Relaxed structures: VCu2

Films of VCu2 were cut with (10-10), (11-20) or (10-11) faces. Each has the bulk's composition, and bare surfaces. The in-plane lattice was held at the bulk's, and all atoms relaxed.

VCu2 (P6/mmm), relaxed in PBEsol:
{"group": "P6/mmm", "cell": {"a": 4.129, "c": 2.395}, "sites": [["Cu", "2d", "1/3", "2/3", 0.5], ["V", "1a", 0, 0, 0]]}

The (10-10) surface of VCu2 (P6/mmm), 10.7 Å film, relaxed in r2SCAN:
9
Lattice="4.1517 0 0 0 2.4002 0 0 0 22.5354" pbc="T T F"
Cu 0 1.2 6.478
V 2.076 0 7.679
Cu 0 1.2 8.875
Cu 2.076 1.2 10.071
V 0 0 11.268
Cu 2.076 1.2 12.465
Cu 0 1.2 13.661
V 2.076 0 14.856
Cu 0 1.2 16.057

The (10-10) surface of VCu2 (P6/mmm), 10.7 Å film, relaxed in PBEsol:
9
Lattice="4.1287 0 0 0 2.3955 0 0 0 22.5354" pbc="T T F"
Cu 0 1.198 6.5
V 2.064 0 7.703
Cu 0 1.198 8.887
Cu 2.064 1.198 10.078
V 0 0 11.268
Cu 2.064 1.198 12.458
Cu 0 1.198 13.648
V 2.064 0 14.832
Cu 0 1.198 16.035

The (11-20) surface of VCu2 (P6/mmm), 8.3 Å film, relaxed in r2SCAN:
12
Lattice="2.4002 0 0 0 7.191 0 0 0 19.1934" pbc="T T F"
Cu 1.2 1.245 6.446
Cu 1.2 5.946 6.446
V 0 3.596 6.595
V 0 0 8.469
Cu 1.2 2.401 8.586
Cu 1.2 4.79 8.586
Cu 1.2 1.194 10.607
Cu 1.2 5.997 10.607
V 0 3.596 10.725
V 0 0 12.599
Cu 1.2 2.35 12.748
Cu 1.2 4.841 12.748

The (11-20) surface of VCu2 (P6/mmm), 8.3 Å film, relaxed in PBEsol:
12
Lattice="2.3955 0 0 0 7.1512 0 0 0 19.1934" pbc="T T F"
Cu 1.198 1.239 6.464
Cu 1.198 5.912 6.464
V 0 3.576 6.62
V 0 0 8.48
Cu 1.198 2.387 8.591
Cu 1.198 4.764 8.591
Cu 1.198 1.189 10.603
Cu 1.198 5.963 10.603
V 0 3.576 10.713
V 0 0 12.574
Cu 1.198 2.337 12.73
Cu 1.198 4.814 12.73

The (10-11) surface of VCu2 (P6/mmm), 10.0 Å film, relaxed in r2SCAN (doubtful):
15
Lattice="4.7956 -0.002 0 -1.7956 3.7433 0 0 0 21.6234" pbc="T T F"
Cu 3.729 1.789 6.536
V 1.298 0.623 7.026
Cu 1.743 3.138 7.008
Cu 0.043 2.323 8.572
V 2.373 1.138 8.684
Cu 2.952 3.718 9.1
Cu 1.255 2.904 10.552
V 3.622 1.737 10.812
Cu 1.193 0.572 11.072
Cu 2.495 3.499 12.524
V 0.075 2.338 12.94
Cu 2.405 1.153 13.051
Cu 0.705 0.338 14.616
V 1.149 2.854 14.597
Cu 3.514 1.686 15.088

The (10-11) surface of VCu2 (P6/mmm), 10.0 Å film, relaxed in PBEsol:
15
Lattice="4.7733 0.0001 0 -1.7857 3.7226 0 0 0 21.6234" pbc="T T F"
Cu 3.69 1.77 6.547
V 1.272 0.61 7.027
Cu 1.722 3.116 7.024
Cu 0.038 2.308 8.572
V 2.364 1.134 8.712
Cu 2.942 3.701 9.106
Cu 1.247 2.888 10.547
V 3.606 1.73 10.812
Cu 1.19 0.571 11.076
Cu 2.484 3.481 12.518
V 0.074 2.325 12.911
Cu 2.399 1.151 13.052
Cu 0.716 0.343 14.599
V 1.166 2.849 14.596
Cu 3.521 1.689 15.076
